HfSbSe4 (C2/m)

The starting structure is a calculated one from the Alexandria database (agm005741552).

We optimised the atoms and lattice with plane-wave r2SCAN+D3(BJ) in our DFT code, keeping the symmetry. For comparison we relaxed it with rVV10 (our DFT code).

Computing times, on virtual CPUs of a shared AMD EPYC server
Method | k-points | One run
r2SCAN+D3(BJ) (our DFT code) | 10×6×10 | 2.4 min on 1 CPU
r2SCAN+D3(BJ) (VASP) | 10×6×10 | not given
rVV10 (our DFT code) | 10×6×10 | 1.9 min on 1 CPU
r2SCAN (our DFT code) | 10×6×10 | 97 s on 2 CPUs
r2SCAN-L (VASP) | 10×6×10 | not given
HSE06+D3(BJ) (our DFT code) | 10×6×10 | 1.8 min on 16 CPUs
One run is the wall time to compute the 6-atom cell from scratch, at fixed geometry with those k-points, plus any analysis of its bands, orbitals and charges, which differs between methods.

The density of states is a broadened average over interpolated bands, and can be 20% or more from the value at the Fermi level itself.

Formation energy (eV/atom): r2SCAN+D3(BJ) gives −0.852, rVV10 gives −0.683
Volume per atom (Å³): r2SCAN+D3(BJ) gives 26.28, rVV10 gives 26.83
Bulk modulus (GPa): rVV10 gives 35
Density of states at E_F (states/eV per atom): r2SCAN+D3(BJ) gives 0.31, rVV10 gives 0.46
Shear modulus (GPa): rVV10 gives 16
Highest phonon at Γ (cm⁻¹): rVV10 gives 206

It has no band gap in r2SCAN+D3(BJ), and the states at the Fermi level are mainly Se p. It has none in HSE06+D3(BJ) either.

At 0 K, rVV10 finds no imaginary vibration at the zone centre.

The crystal is monoclinic (C2/m). Its primitive cell in POSCAR format:
HfSbSe4
1.0
0 3.7737 0
-3.0085 0 6.0475
7.0349 -1.8868 -0.2527
Se Sb Hf
4 1 1
Direct
0.1289 0.4483 0.2579
0.8711 0.5517 0.7421
0.3752 0.0382 0.7505
0.6248 0.9618 0.2495
0.5 0.5 0
0 0 0